Computed properties of Pt2Co5Ni (Immm)

Pt2Co5Ni was built from PtNi3 (Cmmm; itself made from Ni by substitution) by replacing 83.3% of the Ni by Co in an ordered pattern.

Method
We optimised the atoms and lattice with plane-wave PBEsol, keeping the symmetry. For comparison we relaxed it with the machine-learned potential MACE-MPA-0.

Computing times, on virtual CPUs of a shared Intel Xeon (Granite Rapids) server
Method | k-points | One run
PBEsol | 9×9×9 | 2 min on 4 CPUs
MACE-MPA-0 | n/a | under 1 s on 1 CPU
One run is the wall time to compute the 8-atom cell from scratch, at fixed geometry with those k-points, plus any analysis of its bands, orbitals and charges, which differs between methods.

In a related crystal, the spin moment per atom still moved on a denser k-mesh. The density of states is a broadened average over interpolated bands, and can be 20% or more from the value at the Fermi level itself. Bulk Pt2Co5Ni was computed with parallel spins. At its relaxed geometry under PBEsol, the lower of two antiparallel starts ends about 90 meV per magnetic atom higher, and no other order was tried.

Structure
Orthorhombic, Immm (No. 71), with a = 5.079 Å, b = 5.176 Å, c = 7.179 Å
Co 2a (0, 0, 0), 8k (1/4, 1/4, 1/4)
Ni 2d (0, 1/2, 0)
Pt 2b (1/2, 0, 0), 2c (0, 0, 1/2)

Stability
At 0 K, MACE-MPA-0 finds no imaginary vibration in a supercell of 64 atoms. Its PBEsol energy of mixing from PtNi3 and PtCo3 in the Cmmm structure is −5 meV/atom.

Properties
Property | Method and value
Formation energy (eV/atom) | PBEsol gives −0.011, MACE-MPA-0 gives −0.027
Spin moment per atom (μB) | PBEsol gives 1.23
Volume per atom (Å³) | PBEsol gives 11.80, MACE-MPA-0 gives 12.38
Bulk modulus (GPa) | MACE-MPA-0 gives 220
Density of states within 0.4 eV of E_F (states/eV per atom) | PBEsol gives 1.14

It has no band gap in PBEsol, and the states at the Fermi level are mainly Co d.